Relaxed structures: MgZnO2

In MgZnO2, one Mg atom in 8 was replaced by Al or Ag. All runs used one cell of 32 atoms, in which the atoms and the lattice relaxed.

Al substituting for Mg in MgZnO2 (P-4m2), 1 in 8, relaxed in PBE:
{"group": "I-42m", "cell": {"a": 9.276, "c": 9.116}, "sites": [["Al", "2b", 0, 0, 0.5], ["Mg", "2a", 0, 0, 0], ["Mg", "4c", 0, 0.5, 0], ["Mg", "8i", 0.2485, 0.2485, 0.5014], ["O", "8i", 0.1144, 0.1144, 0.3883], ["O", "8i", 0.1263, 0.1263, 0.8781], ["O", "16j", 0.1248, 0.374, 0.1237], ["Zn", "16j", 0.0026, 0.2505, 0.7512]]}

Ag substituting for Mg in MgZnO2 (P-4m2), 1 in 8, spin-polarized, relaxed in PBE:
{"group": "I-42m", "cell": {"a": 9.394, "c": 9.034}, "sites": [["Ag", "2b", 0, 0, 0.5], ["Mg", "2a", 0, 0, 0], ["Mg", "4c", 0, 0.5, 0], ["Mg", "8i", 0.2451, 0.2451, 0.0034], ["O", "8i", 0.1228, 0.1228, 0.8753], ["O", "8i", 0.1404, 0.1404, 0.3665], ["O", "16j", 0.1238, 0.3753, 0.1226], ["Zn", "16j", 0.0019, 0.2516, 0.7494]]}
